Relaxed structures: NbTi3Si4

The amount of Hf in strained NbTi3Si4 was varied, by putting it in place of one Ti atom (site 1 of 3) in cells of 32 and 16 atoms. In each cell the atoms and the lattice normal to the strained plane relaxed.

NbTi3Si4 (Pmmm), under +1% of biaxial strain in the (001) plane (on the ordered crystal's own axes), relaxed in PW91 (SIESTA):
{"group": "Pmmm", "cell": {"a": 3.584, "b": 4.355, "c": 7.674}, "sites": [["Nb", "1f", 0.5, 0.5, 0], ["Si", "2r", 0, 0.5, 0.2547], ["Si", "2s", 0.5, 0, 0.2519], ["Ti", "1a", 0, 0, 0], ["Ti", "1c", 0, 0, 0.5], ["Ti", "1h", 0.5, 0.5, 0.5]]}

Hf substituting for Ti (site 1 of 3) in NbTi3Si4 (Pmmm), under +1% of biaxial strain in the (001) plane (on the ordered crystal's own axes), 8.33% Hf, relaxed in PBEsol (GPAW):
{"group": "Fmmm", "cell": {"a": 8.71, "b": 14.337, "c": 15.108}, "sites": [["Hf", "4a", 0, 0, 0], ["Nb", "16k", 0.25, 0.1253, 0.25], ["Si", "16j", 0.25, 0.25, 0.1231], ["Si", "16m", 0, 0.1244, 0.3745], ["Si", "16m", 0, 0.129, 0.126], ["Si", "16n", 0.2369, 0, 0.3767], ["Ti", "4b", 0, 0, 0.5], ["Ti", "8c", 0, 0.25, 0.25], ["Ti", "8h", 0, 0.2493, 0.5], ["Ti", "8i", 0, 0, 0.2459], ["Ti", "16o", 0.2466, 0.1263, 0.5]]}

Hf substituting for Ti (site 1 of 3) in NbTi3Si4 (Pmmm), under +1% of biaxial strain in the (001) plane (on the ordered crystal's own axes), 8.33% Hf, relaxed in PW91 (SIESTA):
{"group": "Fmmm", "cell": {"a": 8.71, "b": 14.337, "c": 15.448}, "sites": [["Hf", "4a", 0, 0, 0], ["Nb", "16k", 0.25, 0.1253, 0.25], ["Si", "16j", 0.25, 0.25, 0.1233], ["Si", "16m", 0, 0.1244, 0.3748], ["Si", "16m", 0, 0.1289, 0.1255], ["Si", "16n", 0.2368, 0, 0.3767], ["Ti", "4b", 0, 0, 0.5], ["Ti", "8c", 0, 0.25, 0.25], ["Ti", "8h", 0, 0.2495, 0.5], ["Ti", "8i", 0, 0, 0.2456], ["Ti", "16o", 0.2459, 0.1266, 0.5]]}

Hf substituting for Ti (site 1 of 3) in NbTi3Si4 (Pmmm), under +1% of biaxial strain in the (001) plane (on the ordered crystal's own axes), 16.7% Hf, relaxed in PBEsol (GPAW):
{"group": "Fmmm", "cell": {"a": 7.169, "b": 8.71, "c": 15.174}, "sites": [["Hf", "4a", 0, 0, 0], ["Nb", "8f", 0.25, 0.25, 0.25], ["Si", "16m", 0, 0.2346, 0.376], ["Si", "16n", 0.2401, 0, 0.3729], ["Ti", "4b", 0, 0, 0.5], ["Ti", "8e", 0.25, 0.25, 0], ["Ti", "8i", 0, 0, 0.2431]]}

Hf substituting for Ti (site 1 of 3) in NbTi3Si4 (Pmmm), under +1% of biaxial strain in the (001) plane (on the ordered crystal's own axes), 16.7% Hf, relaxed in PW91 (SIESTA):
{"group": "Fmmm", "cell": {"a": 7.169, "b": 8.71, "c": 15.515}, "sites": [["Hf", "4a", 0, 0, 0], ["Nb", "8f", 0.25, 0.25, 0.25], ["Si", "16m", 0, 0.2346, 0.376], ["Si", "16n", 0.2409, 0, 0.3734], ["Ti", "4b", 0, 0, 0.5], ["Ti", "8e", 0.25, 0.25, 0], ["Ti", "8i", 0, 0, 0.2433]]}
